Relaxed structures: VO

In VO, every V atom was replaced by Nb or Ta. Each began in the structure of VO, and the atoms and the lattice relaxed within its symmetry.

VO (R-3m), relaxed in LDA+SOC (our DFT code):
{"group": "R-3m", "cell": {"a": 2.601, "c": 8.481}, "sites": [["O", "3a", 0, 0, 0], ["V", "3b", 0, 0, 0.5]]}

VO (R-3m), relaxed in TM (VASP):
{"group": "R-3m", "cell": {"a": 2.656, "c": 8.695}, "sites": [["O", "3a", 0, 0, 0], ["V", "3b", 0, 0, 0.5]]}

VO (R-3m), relaxed in r2SCAN+SOC (our DFT code):
{"group": "R-3m", "cell": {"a": 2.644, "c": 8.629}, "sites": [["O", "3a", 0, 0, 0], ["V", "3b", 0, 0, 0.5]]}

VO (R-3m), relaxed in rev-vdW-DF2 (CP2K):
{"group": "R-3m", "cell": {"a": 2.652, "c": 8.639}, "sites": [["O", "3a", 0, 0, 0], ["V", "3b", 0, 0, 0.5]]}

NbO (R-3m), relaxed in LDA+SOC (our DFT code):
{"group": "R-3m", "cell": {"a": 2.787, "c": 9.266}, "sites": [["Nb", "3b", 0, 0, 0.5], ["O", "3a", 0, 0, 0]]}

NbO (R-3m), relaxed in TM (VASP):
{"group": "R-3m", "cell": {"a": 2.821, "c": 9.456}, "sites": [["Nb", "3b", 0, 0, 0.5], ["O", "3a", 0, 0, 0]]}

NbO (R-3m), relaxed in r2SCAN+SOC (our DFT code):
{"group": "R-3m", "cell": {"a": 2.815, "c": 9.496}, "sites": [["Nb", "3b", 0, 0, 0.5], ["O", "3a", 0, 0, 0]]}

NbO (R-3m), relaxed in HSE06 (our DFT code):
{"group": "R-3m", "cell": {"a": 2.798, "c": 9.424}, "sites": [["Nb", "3b", 0, 0, 0.5], ["O", "3a", 0, 0, 0]]}

NbO (R-3m), relaxed in rev-vdW-DF2 (CP2K):
{"group": "R-3m", "cell": {"a": 2.821, "c": 9.478}, "sites": [["Nb", "3b", 0, 0, 0.5], ["O", "3a", 0, 0, 0]]}

TaO (R-3m), relaxed in LDA+SOC (our DFT code):
{"group": "R-3m", "cell": {"a": 2.775, "c": 9.481}, "sites": [["O", "3a", 0, 0, 0], ["Ta", "3b", 0, 0, 0.5]]}

TaO (R-3m), relaxed in TM (VASP):
{"group": "R-3m", "cell": {"a": 2.81, "c": 9.691}, "sites": [["O", "3a", 0, 0, 0], ["Ta", "3b", 0, 0, 0.5]]}

TaO (R-3m), relaxed in r2SCAN+SOC (our DFT code):
{"group": "R-3m", "cell": {"a": 2.802, "c": 9.699}, "sites": [["O", "3a", 0, 0, 0], ["Ta", "3b", 0, 0, 0.5]]}

TaO (R-3m), relaxed in HSE06 (our DFT code):
{"group": "R-3m", "cell": {"a": 2.796, "c": 9.642}, "sites": [["O", "3a", 0, 0, 0], ["Ta", "3b", 0, 0, 0.5]]}

TaO (R-3m), relaxed in rev-vdW-DF2 (CP2K):
{"group": "R-3m", "cell": {"a": 2.804, "c": 9.634}, "sites": [["O", "3a", 0, 0, 0], ["Ta", "3b", 0, 0, 0.5]]}

TaO (R-3m), held on the lattice of VO, relaxed in r2SCAN (our DFT code):
{"group": "R-3m", "cell": {"a": 2.644, "c": 8.628}, "sites": [["O", "3a", 0, 0, 0], ["Ta", "3b", 0, 0, 0.5]]}

TaO (R-3m), held on the lattice of VO, relaxed in PBEsol (VASP):
{"group": "R-3m", "cell": {"a": 2.63, "c": 8.584}, "sites": [["O", "3a", 0, 0, 0], ["Ta", "3b", 0, 0, 0.5]]}

TaO (R-3m), held on the lattice of VO, relaxed in LDA+SOC (our DFT code):
{"group": "R-3m", "cell": {"a": 2.601, "c": 8.481}, "sites": [["O", "3a", 0, 0, 0], ["Ta", "3b", 0, 0, 0.5]]}

TaO (R-3m), held on the lattice of VO, relaxed in TM (VASP):
{"group": "R-3m", "cell": {"a": 2.656, "c": 8.695}, "sites": [["O", "3a", 0, 0, 0], ["Ta", "3b", 0, 0, 0.5]]}

TaO (R-3m), held on the lattice of VO, relaxed in r2SCAN+SOC (our DFT code):
{"group": "R-3m", "cell": {"a": 2.644, "c": 8.629}, "sites": [["O", "3a", 0, 0, 0], ["Ta", "3b", 0, 0, 0.5]]}

TaO (R-3m), held on the lattice of VO, relaxed in HSE06 (our DFT code):
{"group": "R-3m", "cell": {"a": 2.62, "c": 8.61}, "sites": [["O", "3a", 0, 0, 0], ["Ta", "3b", 0, 0, 0.5]]}

TaO (R-3m), held on the lattice of VO, relaxed in rev-vdW-DF2 (CP2K):
{"group": "R-3m", "cell": {"a": 2.651, "c": 8.638}, "sites": [["O", "3a", 0, 0, 0], ["Ta", "3b", 0, 0, 0.5]]}
